Relaxed structures: Ta3Si

In Ta3Si, every Ta atom was replaced by Ti, Zr, Nb or W. Each began in the structure of Ta3Si, and the atoms and the lattice relaxed within its symmetry.

Ti3Si (P42/n), relaxed in r2SCAN:
{"group": "P4_2/n", "origin": 2, "cell": {"a": 10.127, "c": 5.066}, "sites": [["Si", "8g", 0.0447, 0.2079, 0.5382], ["Ti", "8g", 0.0327, 0.5677, 0.2457], ["Ti", "8g", 0.1086, 0.2214, 0.0318], ["Ti", "8g", 0.1423, 0.6684, 0.7195]]}

Ti3Si (P42/n), relaxed in PBEsol:
{"group": "P4_2/n", "origin": 2, "cell": {"a": 10.049, "c": 5.019}, "sites": [["Si", "8g", 0.0447, 0.2083, 0.5386], ["Ti", "8g", 0.0328, 0.5674, 0.2468], ["Ti", "8g", 0.1083, 0.2223, 0.0324], ["Ti", "8g", 0.1432, 0.6687, 0.7175]]}

Zr3Si (P42/n), relaxed in r2SCAN:
{"group": "P4_2/n", "origin": 2, "cell": {"a": 11.027, "c": 5.443}, "sites": [["Si", "8g", 0.0448, 0.2078, 0.5371], ["Zr", "8g", 0.0338, 0.5705, 0.2408], ["Zr", "8g", 0.112, 0.2225, 0.0272], ["Zr", "8g", 0.1418, 0.6678, 0.7179]]}

Zr3Si (P42/n), relaxed in PBEsol:
{"group": "P4_2/n", "origin": 2, "cell": {"a": 10.905, "c": 5.376}, "sites": [["Si", "8g", 0.0444, 0.2086, 0.537], ["Zr", "8g", 0.0339, 0.5702, 0.2418], ["Zr", "8g", 0.1116, 0.2235, 0.0276], ["Zr", "8g", 0.1427, 0.6679, 0.7171]]}

Nb3Si (P42/n), relaxed in r2SCAN:
{"group": "P4_2/n", "origin": 2, "cell": {"a": 10.227, "c": 5.206}, "sites": [["Nb", "8g", 0.0362, 0.5602, 0.2352], ["Nb", "8g", 0.1041, 0.2335, 0.0236], ["Nb", "8g", 0.1529, 0.6652, 0.7158], ["Si", "8g", 0.0444, 0.2216, 0.5302]]}

Nb3Si (P42/n), relaxed in PBEsol:
{"group": "P4_2/n", "origin": 2, "cell": {"a": 10.163, "c": 5.152}, "sites": [["Nb", "8g", 0.0364, 0.5585, 0.2366], ["Nb", "8g", 0.1038, 0.2353, 0.0231], ["Nb", "8g", 0.1541, 0.6656, 0.7173], ["Si", "8g", 0.0442, 0.2235, 0.5289]]}

W3Si (P42/nbc), relaxed in r2SCAN:
{"group": "P4_2/nbc", "origin": 2, "cell": {"a": 9.875, "c": 4.905}, "sites": [["Si", "8i", 0.0442, 0.75, 0.5], ["W", "8h", 0.1002, 0.75, 0], ["W", "8j", 0.043, 0.043, 0.75], ["W", "8j", 0.16, 0.16, 0.25]]}

W3Si (P42/nbc), relaxed in PBEsol:
{"group": "P4_2/nbc", "origin": 2, "cell": {"a": 9.838, "c": 4.897}, "sites": [["Si", "8i", 0.0443, 0.75, 0.5], ["W", "8h", 0.0999, 0.75, 0], ["W", "8j", 0.0429, 0.0429, 0.75], ["W", "8j", 0.1598, 0.1598, 0.25]]}

Zr3Si (P42/n), held on the lattice of Ta3Si, relaxed in r2SCAN:
{"group": "P4_2/n", "origin": 2, "cell": {"a": 10.171, "c": 5.192}, "sites": [["Si", "8g", 0.0448, 0.2089, 0.5418], ["Zr", "8g", 0.0349, 0.5683, 0.2449], ["Zr", "8g", 0.1085, 0.2241, 0.0321], ["Zr", "8g", 0.1437, 0.6697, 0.7123]]}

Zr3Si (P42/n), held on the lattice of Ta3Si, relaxed in PBEsol:
{"group": "P4_2/n", "origin": 2, "cell": {"a": 10.126, "c": 5.16}, "sites": [["Si", "8g", 0.0449, 0.2103, 0.5421], ["Zr", "8g", 0.0349, 0.5672, 0.2443], ["Zr", "8g", 0.108, 0.225, 0.0325], ["Zr", "8g", 0.1444, 0.6695, 0.7136]]}
